Relaxed structures: Cs2LiBiCl6

In Cs2LiBiCl6, every Cs atom was replaced by K, Rb or Tl. Each began in the structure of Cs2LiBiCl6, and the atoms and the lattice relaxed within its symmetry.

Rb2LiBiCl6 (P4/mmm), unstable to distortion according to a learned potential, relaxed in PBEsol (VASP):
{"group": "P4/mmm", "cell": {"a": 5.299, "c": 10.761}, "sites": [["Bi", "1b", 0, 0, 0.5], ["Cl", "2e", 0, 0.5, 0.5], ["Cl", "2f", 0, 0.5, 0], ["Cl", "2g", 0, 0, 0.2539], ["Li", "1a", 0, 0, 0], ["Rb", "2h", 0.5, 0.5, 0.1816]]}

Tl2LiBiCl6 (P4/mmm), held on the lattice of Cs2LiBiCl6, relaxed in PBEsol (VASP):
{"group": "P4/mmm", "cell": {"a": 5.331, "c": 10.848}, "sites": [["Bi", "1b", 0, 0, 0.5], ["Cl", "2e", 0, 0.5, 0.5], ["Cl", "2f", 0, 0.5, 0], ["Cl", "2g", 0, 0, 0.2527], ["Li", "1a", 0, 0, 0], ["Tl", "2h", 0.5, 0.5, 0.169]]}
